Relaxed structures: GeBi2Sb2Te7

One point defect at a time was put into GeBi2Sb2Te7: Sb vacancy; Te interstitial. The perfect cell has 36 atoms. Its lattice was held, and the atoms relaxed.

GeBi2Sb2Te7 (P-3m1), relaxed in r2SCAN+rVV10:
{"group": "P-3m1", "cell": {"a": 4.313, "c": 24.249}, "sites": [["Bi", "2d", "1/3", "2/3", 0.5857], ["Ge", "1a", 0, 0, 0], ["Sb", "2d", "1/3", "2/3", 0.8491], ["Te", "1b", 0, 0, 0.5], ["Te", "2c", 0, 0, 0.2203], ["Te", "2d", "1/3", "2/3", 0.0687], ["Te", "2d", "1/3", "2/3", 0.3417]]}

GeBi2Sb2Te7 (P-3m1), relaxed in rVV10:
{"group": "P-3m1", "cell": {"a": 4.418, "c": 24.096}, "sites": [["Bi", "2d", "1/3", "2/3", 0.4127], ["Ge", "1a", 0, 0, 0], ["Sb", "2d", "1/3", "2/3", 0.1552], ["Te", "1b", 0, 0, 0.5], ["Te", "2c", 0, 0, 0.226], ["Te", "2d", "1/3", "2/3", 0.6615], ["Te", "2d", "1/3", "2/3", 0.9291]]}

A neutral Sb vacancy in GeBi2Sb2Te7 (P-3m1), 36-atom cell, relaxed in r2SCAN+rVV10:
{"group": "P31m", "cell": {"a": 7.471, "c": 24.249}, "sites": [["Bi", "1a", 0, 0, 0.4135], ["Bi", "2b", "1/3", "2/3", 0.4121], ["Bi", "3c", 0, 0.333, 0.5851], ["Ge", "3c", 0, 0.6561, 0.0052], ["Sb", "2b", "1/3", "2/3", 0.1597], ["Sb", "3c", 0, 0.3304, 0.8502], ["Te", "1a", 0, 0, 0.6581], ["Te", "1a", 0, 0, 0.9273], ["Te", "2b", "1/3", "2/3", 0.658], ["Te", "2b", "1/3", "2/3", 0.9283], ["Te", "3c", 0, 0.3285, 0.0651], ["Te", "3c", 0, 0.3294, 0.3399], ["Te", "3c", 0, 0.6581, 0.2196], ["Te", "3c", 0, 0.6646, 0.4992], ["Te", "3c", 0, 0.6695, 0.7791]]}

A neutral Sb vacancy in GeBi2Sb2Te7 (P-3m1), 36-atom cell, relaxed in rVV10:
{"group": "P31m", "cell": {"a": 7.651, "c": 24.096}, "sites": [["Bi", "1a", 0, 0, 0.4094], ["Bi", "2b", "1/3", "2/3", 0.4101], ["Bi", "3c", 0, 0.3334, 0.5864], ["Ge", "3c", 0, 0.6531, 0.0072], ["Sb", "2b", "1/3", "2/3", 0.164], ["Sb", "3c", 0, 0.3295, 0.8463], ["Te", "1a", 0, 0, 0.6607], ["Te", "1a", 0, 0, 0.9247], ["Te", "2b", "1/3", "2/3", 0.6611], ["Te", "2b", "1/3", "2/3", 0.9269], ["Te", "3c", 0, 0.3285, 0.0694], ["Te", "3c", 0, 0.3316, 0.3355], ["Te", "3c", 0, 0.6649, 0.4981], ["Te", "3c", 0, 0.6669, 0.2255], ["Te", "3c", 0, 0.6694, 0.7735]]}

A neutral Te interstitial in GeBi2Sb2Te7 (P-3m1), 36-atom cell, relaxed in r2SCAN+rVV10:
37
Lattice="6.47 -3.7355 0 -6.47 -3.7355 0 0 0 -24.2495" pbc="T T T"
Te -1.973 -1.247 -22.961
Te 0.228 -5.048 -22.884
Te -4.12 -4.941 -22.832
Sb 0.159 -2.683 -20.972
Sb 4.487 -2.638 -20.998
Sb -3.956 -2.53 -20.845
Te -1.886 -3.933 -19.284
Te 2.328 -3.474 -19.261
Te -0.77 -0.726 -18.908
Te 1.068 -6.233 -18.391
Te -4.437 -4.896 -15.743
Te 4.142 -4.883 -15.7
Te -0.181 -4.805 -15.647
Bi 2.003 -6.13 -13.982
Bi 4.131 -2.39 -13.956
Bi -0.142 -2.341 -13.942
Te -0.115 -7.342 -11.899
Te -2.271 -3.626 -11.93
Te 2.03 -3.635 -11.931
Bi -4.414 -4.874 -9.893
Bi -0.101 -4.879 -9.886
Bi 4.217 -4.881 -9.895
Te -2.241 -6.126 -8.148
Te 2.078 -6.118 -8.144
Te -0.088 -2.384 -8.149
Te -6.334 -3.737 -5.484
Te -2.027 -3.747 -5.494
Te 2.278 -3.731 -5.489
Sb -4.148 -5.05 -3.816
Sb 0.169 -5.045 -3.836
Sb -1.984 -1.32 -3.833
Te -2.008 -6.235 -1.887
Te -4.139 -2.495 -1.887
Te 0.146 -2.488 -1.896
Ge -1.947 -3.862 -0.254
Ge 2.365 -3.863 -0.264
Ge -6.27 -3.839 -0.294

A neutral Te interstitial in GeBi2Sb2Te7 (P-3m1), 36-atom cell, relaxed in rVV10:
37
Lattice="6.6264 -3.8257 0 -6.6264 -3.8257 0 0 0 -24.096" pbc="T T T"
Te -1.985 -1.245 -22.796
Te 0.226 -5.189 -22.67
Te -4.244 -5.043 -22.629
Sb 4.587 -2.709 -20.75
Sb 0.191 -2.759 -20.719
Sb -3.982 -2.647 -20.725
Te -1.921 -4.027 -19.029
Te 2.379 -3.49 -18.937
Te -0.771 -0.723 -18.702
Te 1.133 -6.355 -18.274
Te -4.546 -5.004 -15.724
Te 4.215 -5.018 -15.646
Te -0.199 -4.918 -15.597
Bi 2.036 -6.292 -13.911
Bi 4.215 -2.456 -13.914
Bi -0.143 -2.392 -13.897
Te -2.321 -3.721 -11.868
Te 2.076 -3.728 -11.865
Te -0.126 -7.526 -11.832
Bi -4.509 -5.006 -9.827
Bi -0.095 -5.01 -9.814
Bi 4.326 -5.016 -9.824
Te -2.287 -6.286 -8.064
Te 2.14 -6.278 -8.058
Te -0.079 -2.455 -8.064
Te -2.099 -3.832 -5.556
Te 2.31 -3.825 -5.552
Te -6.514 -3.817 -5.545
Sb -4.268 -5.174 -3.882
Sb 0.152 -5.16 -3.882
Sb -2.044 -1.348 -3.877
Te -2.088 -6.367 -1.908
Te -4.239 -2.541 -1.91
Te 0.135 -2.542 -1.911
Ge 2.429 -3.991 -0.272
Ge -6.419 -3.91 -0.279
Ge -1.969 -3.956 -0.245
